Relaxed structures: KCd4As3

One point defect at a time was put into KCd4As3: K vacancy; As-on-Cd antisite (4-fold site). The perfect cell has 32 atoms. Its lattice was held, and the atoms relaxed.

A neutral K vacancy in KCd4As3 (R-3m), 32-atom cell, relaxed in r2SCAN (VASP):
{"group": "R-3m", "cell": {"a": 8.998, "c": 36.192}, "sites": [["As", "3b", 0, 0, 0.5], ["As", "6c", 0, 0, 0.2721], ["As", "9d", 0, 0.5, 0.5], ["As", "18h", 0.0023, 0.5011, 0.2721], ["Cd", "6c", 0, 0, 0.1989], ["Cd", "6c", 0, 0, 0.4132], ["Cd", "18h", 0.0018, 0.5009, 0.8013], ["Cd", "18h", 0.0044, 0.5022, 0.5918], ["K", "9e", 0, 0.5, 0]]}

A neutral K vacancy in KCd4As3 (R-3m), 32-atom cell, relaxed in PBEsol (VASP):
{"group": "R-3m", "cell": {"a": 8.929, "c": 35.724}, "sites": [["As", "3b", 0, 0, 0.5], ["As", "6c", 0, 0, 0.2723], ["As", "9d", 0, 0.5, 0.5], ["As", "18h", 0.001, 0.5005, 0.2726], ["Cd", "6c", 0, 0, 0.1985], ["Cd", "6c", 0, 0, 0.4138], ["Cd", "18h", 0.0002, 0.5001, 0.8013], ["Cd", "18h", 0.0035, 0.5018, 0.5894], ["K", "9e", 0, 0.5, 0]]}

A neutral As-on-Cd antisite (4-fold site) in KCd4As3 (R-3m), 32-atom cell, relaxed in r2SCAN (VASP):
{"group": "R3m", "cell": {"a": 8.998, "c": 36.192}, "sites": [["As", "3a", 0, 0, 0.2271], ["As", "3a", 0, 0, 0.6983], ["As", "3a", 0, 0, 0.7665], ["As", "3a", 0, 0, 0.9984], ["As", "9b", 0.0003, 0.5002, 0.7729], ["As", "9b", 0.0014, 0.5007, 0.0026], ["As", "9b", 0.1676, 0.3352, 0.562], ["Cd", "3a", 0, 0, 0.0914], ["Cd", "3a", 0, 0, 0.3021], ["Cd", "3a", 0, 0, 0.9146], ["Cd", "9b", 0.0005, 0.5003, 0.9087], ["Cd", "9b", 0.0088, 0.5044, 0.087], ["Cd", "9b", 0.0123, 0.5061, 0.6985], ["Cd", "9b", 0.0133, 0.5066, 0.3024], ["K", "3a", 0, 0, 0.5001], ["K", "9b", 0.0046, 0.5023, 0.4998]]}

A neutral As-on-Cd antisite (4-fold site) in KCd4As3 (R-3m), 32-atom cell, relaxed in PBEsol (VASP):
{"group": "R3m", "cell": {"a": 8.929, "c": 35.724}, "sites": [["As", "3a", 0, 0, 0.235], ["As", "3a", 0, 0, 0.3044], ["As", "3a", 0, 0, 0.7715], ["As", "3a", 0, 0, 0.9995], ["As", "9b", 0.0002, 0.5001, 0.7723], ["As", "9b", 0.0035, 0.5017, 0.9982], ["As", "9b", 0.1678, 0.3357, 0.5599], ["Cd", "3a", 0, 0, 0.0878], ["Cd", "3a", 0, 0, 0.6967], ["Cd", "3a", 0, 0, 0.9135], ["Cd", "9b", 0.0003, 0.5001, 0.0881], ["Cd", "9b", 0.0016, 0.5008, 0.6979], ["Cd", "9b", 0.1672, 0.3343, 0.6349], ["Cd", "9b", 0.1715, 0.343, 0.246], ["K", "3a", 0, 0, 0.4995], ["K", "9b", 0.1668, 0.3335, 0.8335]]}
